Relaxed structures: Nb4CrN5

Films of Nb4CrN5 with (100) faces were cut to different thicknesses. Each has the bulk's composition, and bare surfaces. Indices refer to the conventional cell of the ordered crystal (I4/m). On the cubic axes of the simpler crystal in which Cr and Nb aren't told apart, (100) is of the type {310}. The in-plane lattice was held at the bulk's, and all atoms relaxed.

The (100) surface of Nb4CrN5 (I4/m), 3.4 Å film, spin-polarized, relaxed in PBEsol:
10
Lattice="6.87 0 0 0 4.3055 0 0 0 16.0254" pbc="T T F"
N 6.456 2.153 6.507
Nb 6.518 0 6.768
N 1.559 0 7.502
Nb 1.476 2.153 7.762
Cr 3.435 0 8.013
N 3.435 2.153 8.013
Nb 5.394 2.153 8.264
N 5.311 0 8.523
Nb 0.352 0 9.257
N 0.414 2.153 9.518

The (100) surface of Nb4CrN5 (I4/m), 3.4 Å film, spin-polarized, relaxed in r2SCAN:
10
Lattice="6.9683 0 0 0 4.2978 0 0 0 16.0254" pbc="T T F"
N 6.535 2.149 6.524
Nb 6.604 0 6.789
N 1.589 0 7.454
Nb 1.5 2.149 7.746
Cr 3.484 0 8.013
N 3.484 2.149 8.013
Nb 5.469 2.149 8.28
N 5.379 0 8.571
Nb 0.364 0 9.236
N 0.434 2.149 9.501

The (100) surface of Nb4CrN5 (I4/m), 6.9 Å film, spin-polarized, relaxed in PBEsol:
20
Lattice="6.87 0 0 0 4.3055 0 0 0 19.4605" pbc="T T F"
N 6.347 2.153 6.615
Nb 6.398 0 6.876
N 1.568 0 7.191
Nb 1.455 2.153 7.493
Cr 3.431 0 7.932
N 3.466 2.153 7.99
Nb 5.409 2.153 8.558
N 5.367 0 8.702
Nb 0.656 0 9.294
N 0.678 2.153 9.426
N 2.757 0 10.035
Nb 2.779 2.153 10.166
N 4.938 2.153 10.758
Nb 4.896 0 10.903
N 6.839 0 11.47
Cr 0.004 2.153 11.529
Nb 1.98 0 11.967
N 1.867 2.153 12.27
Nb 3.907 2.153 12.584
N 3.957 0 12.845

The (100) surface of Nb4CrN5 (I4/m), 6.9 Å film, spin-polarized, relaxed in r2SCAN:
20
Lattice="6.9683 0 0 0 4.2978 0 0 0 19.4605" pbc="T T F"
N 6.48 2.149 6.596
Nb 6.523 0 6.861
N 1.626 0 7.148
Nb 1.485 2.149 7.465
Cr 3.534 0 7.858
N 3.524 2.149 8.018
Nb 5.51 2.149 8.516
N 5.44 0 8.714
Nb 0.655 0 9.226
N 0.715 2.149 9.386
N 2.769 0 10.075
Nb 2.829 2.149 10.235
N 5.013 2.149 10.746
Nb 4.942 0 10.944
N 6.929 0 11.442
Cr 6.919 2.149 11.602
Nb 1.999 0 11.996
N 1.858 2.149 12.313
Nb 3.929 2.149 12.6
N 3.973 0 12.865

The (100) surface of Nb4CrN5 (I4/m), 10.3 Å film, spin-polarized, relaxed in PBEsol:
30
Lattice="6.87 0 0 0 4.3055 0 0 0 22.8956" pbc="T T F"
N 6.433 2.153 6.633
Nb 6.494 0 6.862
N 1.627 0 7.209
Nb 1.522 2.153 7.573
N 3.529 2.153 7.94
Cr 3.239 0 8.312
N 5.288 0 8.477
Nb 5.442 2.153 8.605
Nb 0.623 0 9.372
N 0.712 2.153 9.506
N 2.645 0 10.139
Nb 2.861 2.153 10.077
Nb 4.78 0 10.614
N 4.943 2.153 10.778
N 0 0 11.448
Cr 0 2.153 11.448
N 1.927 2.153 12.118
Nb 2.09 0 12.282
N 4.225 0 12.757
Nb 4.009 2.153 12.819
N 6.158 2.153 13.39
Nb 6.247 0 13.523
Nb 1.428 2.153 14.29
N 1.582 0 14.418
Cr 3.631 0 14.584
N 3.341 2.153 14.956
Nb 5.348 2.153 15.323
N 5.242 0 15.687
Nb 0.376 0 16.034
N 0.437 2.153 16.263

The (100) surface of Nb4CrN5 (I4/m), 13.7 Å film, spin-polarized, relaxed in PBEsol:
40
Lattice="6.87 0 0 0 4.3055 0 0 0 26.3308" pbc="T T F"
N 6.466 2.153 6.653
Nb 6.524 0 6.87
N 1.659 0 7.199
Nb 1.556 2.153 7.556
N 3.568 2.153 7.956
Cr 3.297 0 8.245
N 5.351 0 8.496
Nb 5.483 2.153 8.655
Nb 0.686 0 9.365
N 0.77 2.153 9.489
N 2.719 0 10.087
Nb 2.916 2.153 10.107
Nb 4.852 0 10.612
N 5.038 2.153 10.811
N 0.03 0 11.443
Cr 6.867 2.153 11.762
N 1.957 2.153 12.05
Nb 2.132 0 12.214
N 4.239 0 12.751
Nb 4.05 2.153 12.818
Nb 6.255 0 13.512
N 6.066 2.153 13.58
Nb 1.303 2.153 14.117
N 1.478 0 14.281
Cr 3.438 0 14.569
N 3.405 2.153 14.888
N 5.267 0 15.52
Nb 5.453 2.153 15.719
Nb 0.519 0 16.223
N 0.716 2.153 16.244
N 2.665 0 16.841
Nb 2.749 2.153 16.966
Nb 4.822 0 17.675
N 4.954 2.153 17.835
Cr 0.138 2.153 18.086
N 6.737 0 18.374
Nb 1.879 0 18.775
N 1.776 2.153 19.132
Nb 3.781 2.153 19.46
N 3.839 0 19.678

The (100) surface of Nb4CrN5 (I4/m), 13.7 Å film, spin-polarized, relaxed in r2SCAN (doubtful):
40
Lattice="6.9683 0 0 0 4.2978 0 0 0 26.3308" pbc="T T F"
N 6.426 2.149 6.589
Nb 6.466 0 6.838
N 1.56 0 7.162
Nb 1.428 2.149 7.467
Cr 3.483 0 7.793
N 3.48 2.149 7.866
Nb 5.395 2.149 8.503
N 5.363 0 8.659
Nb 0.621 0 9.237
N 0.616 2.149 9.41
N 2.686 0 9.946
Nb 2.801 2.149 10.041
N 4.954 2.149 10.698
Nb 4.693 0 10.846
N 6.923 0 11.427
Cr 6.922 2.149 11.404
Nb 2.21 0 12.12
N 1.91 2.149 12.068
Nb 4.066 2.149 12.748
N 4.255 0 13.004
N 6.197 2.149 13.327
Nb 6.387 0 13.583
Nb 1.274 2.149 14.211
N 1.574 0 14.263
Cr 3.53 0 14.927
N 3.53 2.149 14.903
Nb 5.759 2.149 15.485
N 5.499 0 15.633
Nb 0.684 0 16.289
N 0.799 2.149 16.385
N 2.868 0 16.921
Nb 2.863 2.149 17.094
N 5.09 2.149 17.672
Nb 5.058 0 17.827
N 0.004 0 18.465
Cr 0.001 2.149 18.537
Nb 2.056 0 18.864
N 1.924 2.149 19.169
Nb 3.987 2.149 19.493
N 4.026 0 19.742
